Ru4CuAg3 (R-3m)

Ru4CuAg3 was built from CoCu (Cmmm; itself made from Pd by substitution) by replacing Co by Ru, then relaxing it anew from the CuPt type structure, then replacing 75% of the Cu by Ag in an ordered pattern.

GPAW relaxed the cell in PBEsol, with GPAW's PBE PAW data sets, plane waves to 550 eV, Gaussian smearing of 0.1 eV. A copy was also relaxed with the machine-learned potential PET-OMAD-S.

Computing times, on virtual CPUs of a shared server
Method | k-points | One run
PBEsol (GPAW) | 8×8×8 | 1.9 min on 6 CPUs
PET-OMAD-S | n/a | under 1 s on 1 CPU
One run is the wall time to compute the 8-atom cell from scratch, at fixed geometry with those k-points, plus any analysis of its bands, orbitals and charges, which differs between methods.

The density of states is a broadened average over interpolated bands, and can be 20% or more from the value at the Fermi level itself.

The crystal is trigonal (R-3m). Its primitive cell in extended XYZ format, in Å:
8
Lattice="5.3655 0 0 -2.6828 -4.6467 0 2.6828 1.5489 -4.5823" pbc="T T T"
Ag 0 0 0
Ag -1.341 -2.323 0
Ag 2.683 0 0
Cu 1.341 -2.323 0
Ru 1.341 0.774 -2.291
Ru 0 -1.549 -2.291
Ru 4.024 0.774 -2.291
Ru 2.683 -1.549 -2.291

Formation energy (eV/atom): PBEsol gives 0.510, PET-OMAD-S gives 0.523
Volume per atom (Å³): PBEsol gives 14.28, PET-OMAD-S gives 14.29
Bulk modulus (GPa): PET-OMAD-S gives 209
Density of states within 0.4 eV of E_F (states/eV per atom): PBEsol gives 1.21

It has no band gap in PBEsol, and the states at the Fermi level are mainly Ru d.

At 0 K, PET-OMAD-S finds no imaginary vibration in a supercell of 64 atoms. In PBEsol it is unstable against its elements.